RuRhAlSi (F-43m)

The starting structure is a calculated one from the Alexandria database (agm001304882).

Method
Structure relaxed by r2SCAN in our DFT code. Also run on that structure: the hybrid HSE06 (our DFT code). Relaxed separately: PBEsol (our DFT code) and the machine-learned potential PET-MAD-S 1.6.

Computing times, on virtual CPUs of a shared AMD EPYC server
Method | k-points | One run
r2SCAN (our DFT code) | 11×11×11 | 21 s on 1 CPU
r2SCAN (VASP) | 11×11×11 | not given
PBEsol (our DFT code) | 11×11×11 | 14 s on 1 CPU
r2SCAN+D3(BJ) (our DFT code) | 11×11×11 | 9.8 s on 1 CPU
HSE06 (our DFT code) | 10×10×10 | 31 s on 4 CPUs
HSE12s (our DFT code) | 10×10×10 | 34 s on 4 CPUs
PET-MAD-S 1.6 | n/a | under 1 s on 1 CPU
One run is the wall time to compute the 4-atom cell from scratch, at fixed geometry with those k-points, plus any analysis of its bands, orbitals and charges, which differs between methods.

The Fermi velocity is from interpolated bands, which at times puts it 10 to 20% too low. HSE06 tends to make a metal's bands too wide and its moments too large, so a GGA is often nearer to measurement. The density of states is a broadened average over interpolated bands, and can be 20% or more from the value at the Fermi level itself.

Structure
data_RuRhAlSi
_symmetry_space_group_name_H-M 'F-43m'
_symmetry_Int_Tables_number 216
_cell_length_a 5.881
_cell_length_b 5.881
_cell_length_c 5.881
_cell_angle_alpha 90
_cell_angle_beta 90
_cell_angle_gamma 90
loop_
_atom_site_label
_atom_site_fract_x
_atom_site_fract_y
_atom_site_fract_z
Al1 0.25 0.25 0.25
Si1 0.25 0.25 0.75
Ru1 0 0 0
Rh1 0 0 0.5

Stability
At 0 K, PBEsol finds no imaginary vibration at the zone centre.

Properties
Property | r2SCAN | HSE06 | PBEsol | PET-MAD-S 1.6
Formation energy (eV/atom) | −0.846 | n/a | −0.837 | −0.880
Volume per atom (Å³) | 12.71 | n/a | 12.68 | 12.69
Bulk modulus (GPa) | n/a | n/a | 242 | 210
Density of states at E_F (states/eV per atom) | 0.30 | 0.19 | 0.30 | n/a
Shear modulus (GPa) | n/a | n/a | 102 | 112
Debye temperature from elasticity (K) | n/a | n/a | 494 | 517
Highest phonon at Γ (cm⁻¹) | n/a | n/a | 339 | 340
Mean Fermi velocity (10⁵ m/s) | 3.9 | 4.1 | 4.0 | n/a

It has no band gap in r2SCAN, and the states at the Fermi level are mainly Ru d and Rh d. It has none in HSE06 or HSE12s either.